Relaxed structures: Hf2TaMoSi2

One point defect at a time was put into Hf2TaMoSi2: Mo-on-Hf antisite (9-fold site); Ta vacancy; Ta interstitial. The perfect cell has 24 atoms. Its lattice was held, and the atoms relaxed.

Hf2TaMoSi2 (Pmc21), relaxed in r2SCAN+SOC:
{"group": "Pmc2_1", "cell": {"a": 3.531, "b": 8.297, "c": 6.931}, "sites": [["Hf", "2a", 0, 0.4179, 0.5402], ["Hf", "2b", 0.5, 0.0851, 0.4566], ["Mo", "2a", 0, 0.1893, 0.1342], ["Si", "2a", 0, 0.1066, 0.7563], ["Si", "2b", 0.5, 0.3873, 0.2441], ["Ta", "2b", 0.5, 0.31, 0.8687]]}

A neutral Mo-on-Hf antisite (9-fold site) in Hf2TaMoSi2 (Pmc21), 24-atom cell, relaxed in r2SCAN:
24
Lattice="-7.0635 0 0 3.5318 0 6.9347 0 8.3025 0" pbc="T T T"
Hf -3.522 3.45 0.268
Hf -0.009 3.45 0.268
Mo -3.517 6.737 0.933
Mo -0.015 6.737 0.933
Si -3.497 0.883 1.724
Si -0.035 0.883 1.724
Si -5.298 5.065 1.685
Si -1.766 5.075 1.689
Ta -5.298 2.549 2.548
Ta -1.766 2.577 2.57
Hf -5.298 7.603 3.135
Hf -1.766 7.605 3.205
Hf -3.537 4.838 3.743
Hf 0.005 4.838 3.743
Mo -3.542 1.566 4.401
Mo 0.01 1.566 4.401
Si -1.766 3.225 5.164
Si 1.766 3.192 5.167
Si -3.578 7.452 5.28
Si 0.046 7.452 5.28
Ta 1.766 5.716 6.024
Ta -1.766 5.757 6.03
Hf -1.766 0.704 6.639
Mo 1.766 0.71 6.661

A neutral Mo-on-Hf antisite (9-fold site) in Hf2TaMoSi2 (Pmc21), 24-atom cell, relaxed in PBEsol:
24
Lattice="-7.0155 0 0 3.5078 0 6.9009 0 8.2617 0" pbc="T T T"
Hf -3.499 3.433 0.272
Hf -0.009 3.433 0.272
Mo -3.493 6.707 0.924
Mo -0.015 6.707 0.924
Si -3.473 0.877 1.714
Si -0.035 0.877 1.714
Si -5.262 5.044 1.68
Si -1.754 5.054 1.686
Ta -5.262 2.542 2.538
Ta -1.754 2.57 2.556
Hf -5.262 7.566 3.119
Hf -1.754 7.567 3.188
Hf -3.514 4.815 3.729
Hf 0.006 4.815 3.729
Mo -3.516 1.555 4.375
Mo 0.008 1.555 4.375
Si -1.754 3.21 5.141
Si 1.754 3.171 5.149
Si -3.555 7.418 5.252
Si 0.047 7.418 5.252
Ta -1.754 5.724 5.998
Ta 1.754 5.681 5.994
Hf -1.754 0.702 6.603
Mo 1.754 0.702 6.626

A neutral Mo-on-Hf antisite (9-fold site) in Hf2TaMoSi2 (Pmc21), 24-atom cell, relaxed in r2SCAN+SOC:
24
Lattice="-7.0628 0 0 3.5314 0 6.9308 0 8.2966 0" pbc="T T T"
Hf -3.522 3.448 0.267
Hf -0.01 3.448 0.267
Mo -3.517 6.731 0.934
Mo -0.015 6.731 0.934
Si -3.497 0.883 1.724
Si -0.034 0.883 1.724
Si -5.297 5.06 1.685
Si -1.766 5.07 1.688
Ta -5.297 2.548 2.546
Ta -1.766 2.575 2.568
Hf -5.297 7.598 3.136
Hf -1.766 7.601 3.202
Hf -3.536 4.835 3.739
Hf 0.005 4.835 3.739
Mo -3.542 1.565 4.401
Mo 0.011 1.565 4.401
Si -1.766 3.224 5.161
Si 1.766 3.193 5.164
Si -3.576 7.445 5.276
Si 0.044 7.445 5.276
Ta 1.766 5.713 6.021
Ta -1.766 5.751 6.027
Hf -1.766 0.702 6.635
Mo 1.766 0.708 6.655

A neutral Ta vacancy in Hf2TaMoSi2 (Pmc21), 24-atom cell, relaxed in r2SCAN:
23
Lattice="-7.0635 0 0 3.5318 0 6.9347 0 8.3025 0" pbc="T T T"
Hf -3.531 3.434 0.332
Hf -0.001 3.434 0.332
Mo -3.521 6.747 0.928
Mo -0.011 6.747 0.928
Si -5.298 5.122 1.712
Si -1.766 5.059 1.714
Si -3.651 0.986 1.779
Si 0.119 0.986 1.779
Ta -1.766 2.547 2.586
Hf -1.766 7.611 3.094
Hf -5.298 7.612 3.168
Hf -3.528 4.825 3.769
Hf -0.004 4.825 3.769
Mo -3.56 1.574 4.347
Mo 0.029 1.574 4.347
Si -1.766 3.171 5.194
Si 1.766 3.17 5.157
Si -3.529 7.414 5.22
Si -0.003 7.414 5.22
Ta -1.766 5.721 6.031
Ta 1.766 5.706 6.046
Hf -1.766 0.679 6.529
Hf 1.766 0.692 6.679

A neutral Ta vacancy in Hf2TaMoSi2 (Pmc21), 24-atom cell, relaxed in PBEsol:
23
Lattice="-7.0155 0 0 3.5078 0 6.9009 0 8.2617 0" pbc="T T T"
Hf -3.507 3.416 0.332
Hf -0.001 3.416 0.332
Mo -3.501 6.718 0.923
Mo -0.006 6.718 0.923
Si -1.754 5.04 1.709
Si -5.262 5.085 1.709
Si -3.641 0.983 1.771
Si 0.133 0.983 1.771
Ta -1.754 2.537 2.569
Hf -1.754 7.575 3.076
Hf -5.262 7.564 3.151
Hf -3.505 4.802 3.756
Hf -0.003 4.802 3.756
Mo -3.541 1.565 4.322
Mo 0.033 1.565 4.322
Si 1.754 3.16 5.132
Si -1.754 3.151 5.171
Si -3.504 7.38 5.193
Si -0.004 7.38 5.193
Ta -1.754 5.688 6.002
Ta 1.754 5.676 6.016
Hf -1.754 0.677 6.492
Hf 1.754 0.691 6.645

A neutral Ta vacancy in Hf2TaMoSi2 (Pmc21), 24-atom cell, relaxed in r2SCAN+SOC:
23
Lattice="-7.0628 0 0 3.5314 0 6.9308 0 8.2966 0" pbc="T T T"
Hf -3.53 3.432 0.33
Hf -0.001 3.432 0.33
Mo -3.521 6.743 0.928
Mo -0.011 6.743 0.928
Si -5.297 5.117 1.711
Si -1.766 5.054 1.712
Si -3.651 0.987 1.779
Si 0.12 0.987 1.779
Ta -1.766 2.546 2.584
Hf -1.766 7.606 3.094
Hf -5.297 7.606 3.167
Hf -3.528 4.822 3.765
Hf -0.004 4.822 3.765
Mo -3.562 1.572 4.347
Mo 0.03 1.572 4.347
Si -1.766 3.17 5.19
Si 1.766 3.17 5.153
Si -3.528 7.408 5.217
Si -0.003 7.408 5.217
Ta -1.766 5.717 6.027
Ta 1.766 5.701 6.042
Hf -1.766 0.677 6.525
Hf 1.766 0.69 6.676

A neutral Ta interstitial in Hf2TaMoSi2 (Pmc21), 24-atom cell, relaxed in r2SCAN:
25
Lattice="-7.0635 0 0 3.5318 0 6.9347 0 8.3025 0" pbc="T T T"
Hf -3.532 3.504 0.185
Hf 0 3.537 0.316
Ta 0 6.861 0.707
Mo -3.532 6.791 0.773
Si -3.532 0.971 1.544
Si -5.275 5.144 1.57
Si -1.788 5.144 1.57
Si 0 1.021 1.662
Ta -5.217 2.594 2.466
Ta -1.847 2.594 2.466
Mo 0 6.142 3.139
Hf -5.172 7.84 3.058
Hf -1.891 7.84 3.058
Hf -3.532 4.882 3.63
Hf 0 4.126 3.928
Mo -3.532 1.552 4.284
Mo 0 1.599 4.343
Si -3.532 7.394 5.12
Si -1.944 3.151 5.195
Si 1.944 3.151 5.195
Si 0 7.576 5.192
Ta -1.683 5.725 5.832
Ta 1.683 5.725 5.832
Hf -1.799 0.748 6.538
Hf 1.799 0.748 6.538

A neutral Ta interstitial in Hf2TaMoSi2 (Pmc21), 24-atom cell, relaxed in PBEsol:
25
Lattice="-7.0155 0 0 3.5078 0 6.9009 0 8.2617 0" pbc="T T T"
Hf -3.508 3.487 0.185
Hf 0 3.515 0.321
Ta 0 6.831 0.699
Mo -3.508 6.759 0.768
Si -3.508 0.961 1.524
Si -5.241 5.12 1.566
Si -1.774 5.12 1.566
Si 0 1.013 1.655
Ta -5.176 2.586 2.452
Ta -1.84 2.586 2.452
Hf -5.135 7.807 3.043
Hf -1.881 7.807 3.043
Mo 0 6.121 3.132
Hf -3.508 4.861 3.618
Hf 0 4.095 3.904
Mo -3.508 1.54 4.259
Mo 0 1.589 4.319
Si -3.508 7.359 5.09
Si -1.935 3.134 5.178
Si 1.935 3.134 5.178
Si 0 7.541 5.172
Ta -1.67 5.692 5.8
Ta 1.67 5.692 5.8
Hf -1.792 0.746 6.503
Hf 1.792 0.746 6.503

A neutral Ta interstitial in Hf2TaMoSi2 (Pmc21), 24-atom cell, relaxed in r2SCAN+SOC:
25
Lattice="-7.0628 0 0 3.5314 0 6.9308 0 8.2966 0" pbc="T T T"
Hf -3.531 3.502 0.184
Hf 0 3.534 0.314
Ta 0 6.855 0.707
Mo -3.531 6.787 0.774
Si -3.531 0.97 1.542
Si -5.276 5.138 1.568
Si -1.787 5.138 1.568
Si 0 1.018 1.661
Ta -5.216 2.592 2.463
Ta -1.847 2.592 2.463
Mo 0 6.14 3.138
Hf -5.169 7.835 3.059
Hf -1.894 7.835 3.059
Hf -3.531 4.879 3.627
Hf 0 4.124 3.926
Mo -3.531 1.551 4.282
Mo 0 1.598 4.338
Si -3.531 7.388 5.12
Si -1.943 3.15 5.192
Si 1.943 3.15 5.192
Si 0 7.572 5.192
Ta -1.682 5.721 5.828
Ta 1.682 5.721 5.828
Hf -1.8 0.749 6.535
Hf 1.8 0.749 6.535
